Ca2Tl3Al (Cm)

This crystal was built from Ca2Ga3Al (Cm) by replacing Ga by Tl.

The geometry is from r2SCAN (500 eV cutoff) under symmetry constraints. Values from PBEsol, r2SCAN+SOC and the machine-learned potential MACE-MPA-0 follow a separate relaxation.

Computing times, on virtual CPUs of a shared AMD EPYC server
Method | k-points | One run
r2SCAN | 10×10×7 | 2.8 min on 1 CPU
PBEsol | 10×10×7 | 1.8 min on 1 CPU
r2SCAN+SOC | 10×10×7 | 2.5 min on 4 CPUs
HSE06 | 8×8×6 | 1.7 min on 8 CPUs
HSE12 | 8×8×6 | 70 s on 8 CPUs
MACE-MPA-0 | n/a | under 1 s on 1 CPU
One run is the wall time to compute the 6-atom cell from scratch, at fixed geometry with those k-points, plus any analysis of its bands, orbitals and charges, which differs between methods.

The density of states is a broadened average over interpolated bands, and can be 20% or more from the value at the Fermi level itself.

The crystal is monoclinic (Cm). Its primitive cell in JSON:
{"lattice_angstrom": [[5.8494, -2.4146, 0.1887], [5.8494, 2.4146, 0.1887], [-5.3635, 0.0, 5.585]], "species": ["Al", "Ca", "Ca", "Tl", "Tl", "Tl"], "fractional": [[0.2888, 0.2888, 0.574], [0.0004, 0.0004, 0.9979], [0.9101, 0.9101, 0.407], [0.6272, 0.6272, 0.4361], [0.6018, 0.6018, 0.8361], [0.2939, 0.2939, 0.9583]]}

At 0 K, r2SCAN finds no imaginary vibration at the zone centre.

Property | r2SCAN | PBEsol | r2SCAN+SOC | MACE-MPA-0
Formation energy (eV/atom) | −0.317 | −0.301 | −0.361 | −0.256
Volume per atom (Å³) | 27.11 | 26.39 | 26.71 | 27.77
Bulk modulus (GPa) | n/a | 40 | n/a | 33
Density of states at E_F (states/eV per atom) | 0.42 | 0.45 | 0.42 | n/a
Shear modulus (GPa) | n/a | 16 | n/a | 13
Debye temperature from elasticity (K) | n/a | 164 | n/a | 151
Highest phonon at Γ (cm⁻¹) | 238 | 239 | n/a | 215

It has no band gap in r2SCAN. It has none in HSE06 or HSE12 either.